Relaxed structures: ZnS

In ZnS, one Zn atom in 18 (site 3 of 3) was replaced by Cr, Mn or Pd. All runs used one cell of 36 atoms, in which the atoms and the lattice relaxed.

Cr substituting for Zn (site 3 of 3) in ZnS (P63mc), 1 in 18, spin-polarized, relaxed in r2SCAN:
{"group": "P31m", "cell": {"a": 6.599, "c": 18.773}, "sites": [["Cr", "1a", 0, 0, 0.8359], ["S", "1a", 0, 0, 0.2914], ["S", "1a", 0, 0, 0.9636], ["S", "2b", "1/3", "2/3", 0.2923], ["S", "2b", "1/3", "2/3", 0.9578], ["S", "3c", 0, 0.3325, 0.6239], ["S", "3c", 0, 0.3349, 0.1262], ["S", "3c", 0, 0.6643, 0.7897], ["S", "3c", 0, 0.6666, 0.4577], ["Zn", "1a", 0, 0, 0.1667], ["Zn", "2b", "1/3", "2/3", 0.1682], ["Zn", "2b", "1/3", "2/3", 0.8329], ["Zn", "3c", 0, 0.3332, 0.4994], ["Zn", "3c", 0, 0.336, 0.0017], ["Zn", "3c", 0, 0.6656, 0.6654], ["Zn", "3c", 0, 0.6672, 0.3334]]}

Cr substituting for Zn (site 3 of 3) in ZnS (P63mc), 1 in 18, spin-polarized, relaxed in PBEsol:
{"group": "P31m", "cell": {"a": 6.558, "c": 18.617}, "sites": [["Cr", "1a", 0, 0, 0.8342], ["S", "1a", 0, 0, 0.2915], ["S", "1a", 0, 0, 0.9606], ["S", "2b", "1/3", "2/3", 0.292], ["S", "2b", "1/3", "2/3", 0.958], ["S", "3c", 0, 0.3327, 0.6246], ["S", "3c", 0, 0.3341, 0.1258], ["S", "3c", 0, 0.6661, 0.7908], ["S", "3c", 0, 0.6666, 0.458], ["Zn", "1a", 0, 0, 0.1668], ["Zn", "2b", "1/3", "2/3", 0.1676], ["Zn", "2b", "1/3", "2/3", 0.8332], ["Zn", "3c", 0, 0.3331, 0.4998], ["Zn", "3c", 0, 0.3345, 0.0009], ["Zn", "3c", 0, 0.666, 0.6661], ["Zn", "3c", 0, 0.667, 0.3334]]}

Cr substituting for Zn (site 3 of 3) in ZnS (P63mc), 1 in 18, spin-polarized, relaxed in r2SCAN+rVV10:
{"group": "P31m", "cell": {"a": 6.573, "c": 18.706}, "sites": [["Cr", "1a", 0, 0, 0.8362], ["S", "1a", 0, 0, 0.2913], ["S", "1a", 0, 0, 0.9637], ["S", "2b", "1/3", "2/3", 0.2923], ["S", "2b", "1/3", "2/3", 0.9577], ["S", "3c", 0, 0.3325, 0.6239], ["S", "3c", 0, 0.3349, 0.1262], ["S", "3c", 0, 0.6645, 0.7897], ["S", "3c", 0, 0.6667, 0.4577], ["Zn", "1a", 0, 0, 0.1666], ["Zn", "2b", "1/3", "2/3", 0.1683], ["Zn", "2b", "1/3", "2/3", 0.8329], ["Zn", "3c", 0, 0.3332, 0.4994], ["Zn", "3c", 0, 0.3364, 0.0017], ["Zn", "3c", 0, 0.6656, 0.6654], ["Zn", "3c", 0, 0.6673, 0.3334]]}

Mn substituting for Zn (site 3 of 3) in ZnS (P63mc), 1 in 18, spin-polarized, relaxed in r2SCAN:
{"group": "P31m", "cell": {"a": 6.611, "c": 18.731}, "sites": [["Mn", "1a", 0, 0, 0.8337], ["S", "1a", 0, 0, 0.2917], ["S", "1a", 0, 0, 0.9617], ["S", "2b", "1/3", "2/3", 0.2922], ["S", "2b", "1/3", "2/3", 0.9584], ["S", "3c", 0, 0.3322, 0.6243], ["S", "3c", 0, 0.3341, 0.126], ["S", "3c", 0, 0.6594, 0.7903], ["S", "3c", 0, 0.6665, 0.4579], ["Zn", "1a", 0, 0, 0.1669], ["Zn", "2b", "1/3", "2/3", 0.1677], ["Zn", "2b", "1/3", "2/3", 0.8334], ["Zn", "3c", 0, 0.333, 0.4995], ["Zn", "3c", 0, 0.3351, 0.0012], ["Zn", "3c", 0, 0.665, 0.6657], ["Zn", "3c", 0, 0.6669, 0.3333]]}

Mn substituting for Zn (site 3 of 3) in ZnS (P63mc), 1 in 18, spin-polarized, relaxed in PBEsol:
{"group": "P31m", "cell": {"a": 6.565, "c": 18.601}, "sites": [["Mn", "1a", 0, 0, 0.8336], ["S", "1a", 0, 0, 0.2917], ["S", "1a", 0, 0, 0.9602], ["S", "2b", "1/3", "2/3", 0.292], ["S", "2b", "1/3", "2/3", 0.9582], ["S", "3c", 0, 0.3325, 0.6247], ["S", "3c", 0, 0.3339, 0.1257], ["S", "3c", 0, 0.6626, 0.7909], ["S", "3c", 0, 0.6665, 0.458], ["Zn", "1a", 0, 0, 0.1669], ["Zn", "2b", "1/3", "2/3", 0.1674], ["Zn", "2b", "1/3", "2/3", 0.8333], ["Zn", "3c", 0, 0.3331, 0.4997], ["Zn", "3c", 0, 0.3345, 0.0008], ["Zn", "3c", 0, 0.6656, 0.6662], ["Zn", "3c", 0, 0.6669, 0.3333]]}

Mn substituting for Zn (site 3 of 3) in ZnS (P63mc), 1 in 18, spin-polarized, relaxed in r2SCAN+rVV10:
{"group": "P31m", "cell": {"a": 6.584, "c": 18.662}, "sites": [["Mn", "1a", 0, 0, 0.8337], ["S", "1a", 0, 0, 0.2917], ["S", "1a", 0, 0, 0.9616], ["S", "2b", "1/3", "2/3", 0.2922], ["S", "2b", "1/3", "2/3", 0.9583], ["S", "3c", 0, 0.3322, 0.6243], ["S", "3c", 0, 0.3342, 0.126], ["S", "3c", 0, 0.6595, 0.7903], ["S", "3c", 0, 0.6665, 0.4579], ["Zn", "1a", 0, 0, 0.1669], ["Zn", "2b", "1/3", "2/3", 0.1677], ["Zn", "2b", "1/3", "2/3", 0.8334], ["Zn", "3c", 0, 0.333, 0.4995], ["Zn", "3c", 0, 0.3351, 0.0012], ["Zn", "3c", 0, 0.6651, 0.6658], ["Zn", "3c", 0, 0.667, 0.3333]]}

Pd substituting for Zn (site 3 of 3) in ZnS (P63mc), 1 in 18, spin-polarized, relaxed in r2SCAN:
{"group": "P31m", "cell": {"a": 6.617, "c": 18.644}, "sites": [["Pd", "1a", 0, 0, 0.8296], ["S", "1a", 0, 0, 0.2921], ["S", "1a", 0, 0, 0.9578], ["S", "2b", "1/3", "2/3", 0.2917], ["S", "2b", "1/3", "2/3", 0.9588], ["S", "3c", 0, 0.3319, 0.6255], ["S", "3c", 0, 0.3328, 0.1252], ["S", "3c", 0, 0.655, 0.792], ["S", "3c", 0, 0.6663, 0.4584], ["Zn", "1a", 0, 0, 0.167], ["Zn", "2b", "1/3", "2/3", 0.1665], ["Zn", "2b", "1/3", "2/3", 0.834], ["Zn", "3c", 0, 0.3326, 0.9996], ["Zn", "3c", 0, 0.3329, 0.5001], ["Zn", "3c", 0, 0.6651, 0.6672], ["Zn", "3c", 0, 0.6664, 0.3332]]}

Pd substituting for Zn (site 3 of 3) in ZnS (P63mc), 1 in 18, spin-polarized, relaxed in PBEsol:
{"group": "P31m", "cell": {"a": 6.573, "c": 18.524}, "sites": [["Pd", "1a", 0, 0, 0.8301], ["S", "1a", 0, 0, 0.292], ["S", "1a", 0, 0, 0.9574], ["S", "2b", "1/3", "2/3", 0.2916], ["S", "2b", "1/3", "2/3", 0.9585], ["S", "3c", 0, 0.3322, 0.6257], ["S", "3c", 0, 0.3328, 0.1251], ["S", "3c", 0, 0.6583, 0.7922], ["S", "3c", 0, 0.6664, 0.4585], ["Zn", "1a", 0, 0, 0.167], ["Zn", "2b", "1/3", "2/3", 0.1664], ["Zn", "2b", "1/3", "2/3", 0.8335], ["Zn", "3c", 0, 0.3324, 0.9994], ["Zn", "3c", 0, 0.333, 0.5003], ["Zn", "3c", 0, 0.6657, 0.6675], ["Zn", "3c", 0, 0.6664, 0.3333]]}

Pd substituting for Zn (site 3 of 3) in ZnS (P63mc), 1 in 18, spin-polarized, relaxed in r2SCAN+rVV10:
{"group": "P31m", "cell": {"a": 6.591, "c": 18.574}, "sites": [["Pd", "1a", 0, 0, 0.8294], ["S", "1a", 0, 0, 0.2921], ["S", "1a", 0, 0, 0.9576], ["S", "2b", "1/3", "2/3", 0.2917], ["S", "2b", "1/3", "2/3", 0.9588], ["S", "3c", 0, 0.3319, 0.6255], ["S", "3c", 0, 0.3328, 0.1252], ["S", "3c", 0, 0.6549, 0.792], ["S", "3c", 0, 0.6663, 0.4584], ["Zn", "1a", 0, 0, 0.1671], ["Zn", "2b", "1/3", "2/3", 0.1665], ["Zn", "2b", "1/3", "2/3", 0.8341], ["Zn", "3c", 0, 0.3323, 0.9996], ["Zn", "3c", 0, 0.3329, 0.5001], ["Zn", "3c", 0, 0.6651, 0.6673], ["Zn", "3c", 0, 0.6664, 0.3332]]}
